Cs2LiCdF6 (Fm-3m)

This crystal was derived from Rb2LiCdF6 (Fm-3m) by replacing Rb by Cs.

How was it computed?
Quantum ESPRESSO relaxed the cell in PBEsol, with GBRV 1.5 ultrasoft PBEsol pseudopotentials, cutoffs of 45 Ry for the orbitals and 360 Ry for the density, and Gaussian smearing of 0.1 eV. A copy was also relaxed with the machine-learned potential SevenNet-0 and r2SCAN (VASP).

Computing times, on virtual CPUs of a shared Intel Xeon server
Method | k-points | One run
PBEsol (Quantum ESPRESSO) | 6×6×6 | 1.8 min on 2 CPUs
r2SCAN (VASP) | 6×6×6 | not given
MS0 (VASP) | 6×6×6 | not given
SevenNet-0 | n/a | under 1 s on 1 CPU
One run is the wall time to compute the 10-atom cell from scratch, at fixed geometry with those k-points, plus any analysis of its bands, orbitals and charges, which differs between methods.

A machine-learned potential finds that this structure, once disturbed, distorts and gains at least 11 meV per atom. The density of states is a broadened average over interpolated bands, and can be 20% or more from the value at the Fermi level itself.

Where are the atoms?
data_Cs2LiCdF6
_symmetry_space_group_name_H-M 'Fm-3m'
_symmetry_Int_Tables_number 225
_cell_length_a 8.639
_cell_length_b 8.639
_cell_length_c 8.639
_cell_angle_alpha 90
_cell_angle_beta 90
_cell_angle_gamma 90
loop_
_atom_site_label
_atom_site_fract_x
_atom_site_fract_y
_atom_site_fract_z
Li1 0 0 0
F1 0 0 0.2484
Cs1 0.25 0.25 0.25
Cd1 0 0 0.5

What does the calculation predict?
Property | Method and value
Formation energy (eV/atom) | PBEsol gives −2.350, SevenNet-0 gives −2.342, r2SCAN gives −2.564
Volume per atom (Å³) | PBEsol gives 16.12, SevenNet-0 gives 17.67, r2SCAN gives 16.31
Bulk modulus (GPa) | PBEsol gives 40
Density of states within 0.4 eV of E_F (states/eV per atom) | PBEsol gives 0.96, r2SCAN gives 0.97

It has no band gap in PBEsol, and the states at the Fermi level are mainly F p. In VASP, PBEsol gives a density of states within 0.4 eV of E_F of 1.06 states/eV per atom. The hybrid HSE06 in the program VASP has no result, as it failed a test of convergence.

What is known of its stability?
At 0 K, PBEsol finds no imaginary vibration at the zone centre, though SevenNet-0 finds it unstable, with imaginary vibration at the zone centre (down to 121i cm⁻¹).